Crystal record: Na3Sr3Zn3BiAs2 (Imm2)

This crystal was modelled from NaSrHgSb (F-43m) by replacing Sb by Bi, then replacing Hg by Zn, then replacing 66.7% of the Bi by As in an ordered pattern.

Our DFT code relaxed the cell in r2SCAN, with our DFT code's soft PAW datasets, plane waves to 500 eV, Gaussian smearing of 0.02 eV. A copy was also relaxed with PBEsol (our DFT code), the machine-learned potential PET-OMat-S and r2SCAN+D4 (our DFT code).

Computing times, on virtual CPUs of a shared Intel Xeon server
Method | k-points | One run
r2SCAN (our DFT code) | 5×5×5 | 4.4 min on 2 CPUs
PBEsol (our DFT code) | 5×5×5 | 4.6 min on 1 CPU
r2SCAN+D4 (our DFT code) | 5×5×5 | 2.9 min on 2 CPUs
HSE06 (VASP) | 3×3×3 | not given
r2SCANh+SOC (our DFT code) | 3×3×3 | 6.7 min on 16 CPUs
PET-OMat-S | n/a | under 1 s on 1 CPU
One run is the wall time to compute the 12-atom cell from scratch, at fixed geometry with those k-points, plus any analysis of its bands, orbitals and charges, which differs between methods. Semilocal runs correct the energies, forces and stresses of r2SCANh+SOC (our DFT code) for a coarse k-mesh, and a single run's time leaves them out.

Spin-orbit coupling is left out of the properties listed below, though the crystal holds Bi.

data_Na3Sr3Zn3BiAs2
_symmetry_space_group_name_H-M 'Imm2'
_symmetry_Int_Tables_number 44
_cell_length_a 5.309
_cell_length_b 15.961
_cell_length_c 7.508
_cell_angle_alpha 90
_cell_angle_beta 90
_cell_angle_gamma 90
loop_
_atom_site_label
_atom_site_fract_x
_atom_site_fract_y
_atom_site_fract_z
Na1 0 0 0.0179
Na2 0 0.3341 0.9928
Sr1 0 0.3152 0.5125
Sr2 0 0 0.4711
As1 0 0.1644 0.2375
Bi1 0 0.5 0.2681
Zn1 0.5 0 0.2166
Zn2 0 0.1485 0.7703

At 0 K, r2SCAN finds no imaginary vibration at the zone centre. Its r2SCAN energy of mixing from NaSrZnBi and NaSrZnAs in the F-43m structure is −7 meV/atom.

Property | r2SCAN | PBEsol | PET-OMat-S | r2SCAN+D4
Band gap (eV) | 0.47 | 0.21 | n/a | 0.48
Formation energy (eV/atom) | −0.534 | −0.430 | −0.465 | −0.515
Volume per atom (Å³) | 26.51 | 25.60 | 27.22 | 26.22
Bulk modulus (GPa) | n/a | 33 | 30 | n/a
Harmonic-mean electron mass (m_e) | n/a | n/a | n/a | 0.270
Shear modulus (GPa) | n/a | 18 | 16 | n/a

In r2SCAN the gap is direct in this ordered cell; the valence edge is mainly Zn s, Bi p and As p.